Crystal record: Gd3ZnAlS7 (P63)

The starting structure is Materials Project mp-1192219.

Method
VASP relaxed the atoms and the lattice in PBE+U, with PBE PAW potentials (Al, S, Zn, Gd), a 520 eV cutoff, Gaussian smearing of 0.05 eV, U = 6 eV on Gd f and 3×3×4 k-points along the computed cell's own vectors. The spins are collinear and spin–orbit coupling is left out, so no moment has an orbital part. An atom's moment is the part within a sphere round it, so the atoms' moments needn't add up to the cell's. In a test, a search of spin orders like the one below ended with antiparallel spins for three in four known antiferromagnets, and with parallel ones for seven in eight ferromagnets.

Computing times, on virtual CPUs of a shared Intel Xeon server
Method | k-points | Work | Runs | Total CPU time
PBE+U (VASP) | 3×3×4 | 1 cell of 24 atoms, relaxed | 4 | 15 h
A total includes any relaxation, mostly from another method's geometry, and further runs for band edges, spin states, other properties or references, whose cells and meshes can differ.

The PBE+U formation energy is against the pure elements, each relaxed by the same method. It includes the fitted corrections of Wang et al. (2021) that the Materials Project uses: −0.503 eV for each S. In a test on known compounds, such values lay typically 0.05 eV per atom from measured enthalpies, and over 0.18 in one case of ten. It doesn't show whether the crystal is stable against other compounds.

Structure
The crystal is hexagonal (P63). Its 24-atom cell in extended XYZ format, in Å:
24
Lattice="9.8208 0 0 -4.9104 8.5051 0 0 0 6.249" pbc="T T T"
Al 0 5.67 1.049
Al 4.91 2.835 4.174
S -0.174 2.196 2.042
S -2.922 7.558 2.042
S 3.096 7.257 2.042
S 5.084 6.31 5.166
S 7.833 0.947 5.166
S 1.815 1.248 5.166
S 1.639 4.444 0.087
S -1.882 4.864 0.087
S 0.243 7.703 0.087
S 3.271 4.061 3.211
S 6.792 3.641 3.211
S 4.668 0.802 3.211
S 0 5.67 3.314
S 4.91 2.835 0.19
Zn 0 0 2.523
Zn 0 0 5.648
Gd -0.358 3.225 4.666
Gd -1.938 7.202 4.666
Gd 2.296 6.583 4.666
Gd 5.268 5.28 1.542
Gd 6.849 1.303 1.542
Gd 2.614 1.922 1.542

Spin moments in μB, in the same order of atoms:
PBE+U: 0.00 0.00 −0.03 −0.03 −0.03 −0.03 −0.03 −0.03 −0.03 −0.03 −0.03 −0.03 −0.03 −0.03 −0.03 −0.03 0.00 0.00 6.86 6.86 6.86 6.86 6.86 6.86

Results
Property | Method and value
Net spin moment of the 24-atom cell | PBE+U gives 42.00 μB
Formation energy | PBE+U gives −1.900 eV/atom
Volume | PBE+U gives 21.75 Å³ per atom

In PBE+U the state given has parallel spins, and a gap at the computed k-points. Its spins started with sizes of 7 μB on Gd. The crystal was first relaxed from a start with parallel spins, and two other patterns of signs were then tried at that geometry. The first state is the one given. The nearest other had antiparallel spins that cancel, and lay within 1 meV per atom of Gd of it, above or below. So small a difference leaves the true order open. The relaxation kept the symmetry of the atoms and their starting spins. Any distortions of under 0.02 Å were then averaged out.